Relaxed structures: SiC

Films of SiC with (11-20) faces were cut to different thicknesses. Each has the bulk's composition, and bare surfaces. The in-plane lattice was held at the bulk's, and all atoms relaxed.

The (11-20) surface of SiC (R-3m), 4.6 Å film, relaxed in PBE (GPAW):
12
Lattice="5.6356 -0.0019 0 -1.705 5.0939 0 0 0 16.097" pbc="T T F"
C 3.464 0.264 6.618
C 0.467 4.828 6.618
Si 3.714 2.105 6.7
Si 0.216 2.987 6.7
Si 1.097 0.373 8.049
C 1.278 2.254 8.049
C 2.653 2.838 8.049
Si 2.834 4.719 8.049
Si 3.714 2.105 9.397
Si 0.216 2.987 9.397
C 3.464 0.264 9.479
C 0.467 4.828 9.479

The (11-20) surface of SiC (R-3m), 7.7 Å film, relaxed in PBE (GPAW):
20
Lattice="5.6356 -0.0019 0 -1.705 5.0939 0 0 0 19.1941" pbc="T T F"
Si 3.503 2.286 6.405
Si 0.428 2.806 6.405
C 3.37 0.397 6.643
C 0.561 4.695 6.643
Si 1.138 0.341 8.018
Si 2.793 4.751 8.018
C 1.247 2.247 8.08
C 2.683 2.846 8.08
C 3.536 0.287 9.597
Si 3.645 2.208 9.597
Si 0.285 2.884 9.597
C 0.395 4.805 9.597
C 1.247 2.247 11.114
C 2.683 2.846 11.114
Si 1.138 0.341 11.176
Si 2.793 4.751 11.176
C 3.37 0.397 12.551
C 0.561 4.695 12.551
Si 3.503 2.286 12.789
Si 0.428 2.806 12.789

The (11-20) surface of SiC (R-3m), 10.8 Å film, relaxed in PBE (GPAW):
28
Lattice="5.6356 -0.0019 0 -1.705 5.0939 0 0 0 22.2911" pbc="T T F"
Si 3.493 2.292 6.402
Si 0.438 2.8 6.402
C 3.358 0.41 6.648
C 0.572 4.682 6.648
Si 1.14 0.338 8.017
Si 2.791 4.754 8.017
C 1.243 2.241 8.085
C 2.688 2.851 8.085
C 3.549 0.287 9.588
Si 3.643 2.204 9.596
Si 0.288 2.888 9.596
C 0.382 4.805 9.588
Si 1.138 0.357 11.146
C 1.219 2.267 11.146
C 2.712 2.825 11.146
Si 2.793 4.735 11.146
C 3.549 0.287 12.703
Si 3.643 2.204 12.695
Si 0.288 2.888 12.695
C 0.382 4.805 12.703
C 1.243 2.241 14.206
C 2.688 2.851 14.206
Si 1.14 0.338 14.274
Si 2.791 4.754 14.274
C 3.358 0.41 15.643
C 0.572 4.682 15.643
Si 3.493 2.292 15.889
Si 0.438 2.8 15.889

The (11-20) surface of SiC (R-3m), 13.9 Å film, relaxed in PBE (GPAW):
36
Lattice="5.6356 -0.0019 0 -1.705 5.0939 0 0 0 25.3881" pbc="T T F"
Si 3.499 2.293 6.408
Si 0.432 2.8 6.408
C 3.359 0.408 6.638
C 0.572 4.684 6.638
Si 1.139 0.338 8.007
Si 2.792 4.754 8.007
C 1.241 2.242 8.087
C 2.689 2.85 8.087
C 3.551 0.284 9.579
Si 3.643 2.201 9.597
Si 0.288 2.891 9.597
C 0.38 4.808 9.579
Si 1.136 0.364 11.136
Si 2.794 4.728 11.136
C 1.212 2.274 11.151
C 2.718 2.818 11.151
C 3.57 0.271 12.694
Si 3.647 2.186 12.694
Si 0.284 2.906 12.694
C 0.361 4.821 12.694
C 1.212 2.274 14.237
C 2.718 2.818 14.237
Si 1.136 0.364 14.252
Si 2.794 4.728 14.252
C 3.551 0.284 15.809
Si 3.643 2.201 15.791
Si 0.288 2.891 15.791
C 0.38 4.808 15.809
C 1.241 2.242 17.301
C 2.689 2.85 17.301
Si 1.139 0.338 17.381
Si 2.792 4.754 17.381
C 3.359 0.408 18.75
C 0.572 4.684 18.75
Si 3.499 2.293 18.98
Si 0.432 2.8 18.98
